Relaxed structures: BaSrO2

Films of BaSrO2 with (11-20) faces were cut to different thicknesses. Each has the bulk's composition, and bare surfaces. The in-plane lattice was held at the bulk's, and all atoms relaxed.

The (11-20) surface of BaSrO2 (P-6m2), 3.6 Å film, relaxed in r2SCAN (VASP):
8
Lattice="6.4315 0 0 0 6.3528 0 0 0 14.8207" pbc="T T F"
Ba 0 2.647 6.335
Sr 3.216 5.823 6.612
O 1.617 1.059 7.41
O 4.815 1.059 7.41
O 1.617 4.235 7.41
O 4.815 4.235 7.41
Sr 3.216 2.647 8.209
Ba 0 5.823 8.486

The (11-20) surface of BaSrO2 (P-6m2), 3.6 Å film, relaxed in PBEsol (VASP):
8
Lattice="6.3675 0 0 0 6.2962 0 0 0 14.8207" pbc="T T F"
Ba 0 2.623 6.339
Sr 3.184 5.772 6.604
O 1.597 1.049 7.411
O 4.77 1.049 7.411
O 1.597 4.198 7.41
O 4.77 4.198 7.41
Sr 3.184 2.624 8.217
Ba 0 5.771 8.481

The (11-20) surface of BaSrO2 (P-6m2), 5.5 Å film, relaxed in r2SCAN (VASP):
12
Lattice="6.4315 0 0 0 6.3528 0 0 0 16.6414" pbc="T T F"
Ba 0 2.769 6.354
Sr 3.216 5.67 6.592
O 1.652 1.072 6.676
O 4.78 1.072 6.676
Sr 3.216 2.288 8.321
O 1.717 4.252 8.321
O 4.715 4.252 8.321
Ba 0 6.161 8.321
O 1.652 1.072 9.966
O 4.78 1.072 9.966
Sr 3.216 5.67 10.05
Ba 0 2.769 10.287

The (11-20) surface of BaSrO2 (P-6m2), 5.5 Å film, relaxed in PBEsol (VASP):
12
Lattice="6.3675 0 0 0 6.2962 0 0 0 16.6414" pbc="T T F"
Ba 0 2.755 6.379
Sr 3.184 5.615 6.596
O 1.633 1.062 6.692
O 4.735 1.062 6.692
Sr 3.184 2.261 8.321
O 1.692 4.208 8.321
O 4.675 4.208 8.321
Ba 0 6.111 8.321
O 1.633 1.062 9.949
O 4.735 1.062 9.949
Sr 3.184 5.615 10.046
Ba 0 2.755 10.262

The (11-20) surface of BaSrO2 (P-6m2), 7.3 Å film, relaxed in r2SCAN (VASP):
16
Lattice="6.4315 0 0 0 6.3528 0 0 0 18.4621" pbc="T T F"
Ba 0 2.797 6.291
Sr 3.216 5.68 6.547
O 1.626 1.064 7.033
O 4.805 1.064 7.033
O 1.65 4.217 7.744
O 4.781 4.217 7.744
Sr 3.216 2.409 8.265
Ba 0 6.078 8.443
Ba 0 2.902 10.019
Sr 3.216 5.586 10.198
O 1.65 1.041 10.718
O 4.781 1.041 10.718
O 1.626 4.241 11.43
O 4.805 4.241 11.43
Sr 3.216 2.504 11.915
Ba 0 5.973 12.171

The (11-20) surface of BaSrO2 (P-6m2), 7.3 Å film, relaxed in PBEsol (VASP):
16
Lattice="6.3675 0 0 0 6.2962 0 0 0 18.4621" pbc="T T F"
Ba 0 2.76 6.304
Sr 3.184 5.643 6.544
O 1.606 1.053 7.09
O 4.761 1.053 7.09
O 1.625 4.181 7.696
O 4.742 4.181 7.696
Sr 3.184 2.416 8.273
Ba 0 5.996 8.455
Ba 0 2.848 10.007
Sr 3.184 5.565 10.189
O 1.625 1.033 10.766
O 4.742 1.033 10.766
O 1.606 4.202 11.372
O 4.761 4.202 11.372
Sr 3.184 2.495 11.918
Ba 0 5.908 12.158

The (11-20) surface of BaSrO2 (P-6m2), 9.1 Å film, relaxed in r2SCAN (VASP):
20
Lattice="6.4315 0 0 0 6.3528 0 0 0 20.2828" pbc="T T F"
Ba 0 2.819 6.329
Sr 3.216 5.627 6.619
O 1.637 1.071 6.726
O 4.794 1.071 6.726
O 1.69 4.232 8.174
O 4.742 4.232 8.174
Sr 3.216 2.219 8.301
Ba 0 6.247 8.33
O 1.701 1.071 10.141
O 4.731 1.071 10.141
Ba 0 3.091 10.141
Sr 3.216 5.375 10.141
Sr 3.216 2.219 11.982
Ba 0 6.247 11.952
O 1.69 4.232 12.109
O 4.742 4.232 12.109
O 1.637 1.071 13.557
O 4.794 1.071 13.557
Sr 3.216 5.627 13.664
Ba 0 2.819 13.954

The (11-20) surface of BaSrO2 (P-6m2), 9.1 Å film, relaxed in PBEsol (VASP):
20
Lattice="6.3675 0 0 0 6.2962 0 0 0 20.2828" pbc="T T F"
Ba 0 2.804 6.371
Sr 3.184 5.572 6.632
O 1.618 1.06 6.761
O 4.749 1.06 6.761
O 1.667 4.191 8.18
O 4.7 4.191 8.18
Sr 3.184 2.197 8.316
Ba 0 6.193 8.35
O 1.681 1.065 10.141
O 4.687 1.065 10.141
Ba 0 3.066 10.141
Sr 3.184 5.33 10.141
Ba 0 6.193 11.933
Sr 3.184 2.197 11.967
O 1.667 4.191 12.103
O 4.7 4.191 12.103
O 1.618 1.06 13.521
O 4.749 1.06 13.521
Sr 3.184 5.572 13.651
Ba 0 2.804 13.912
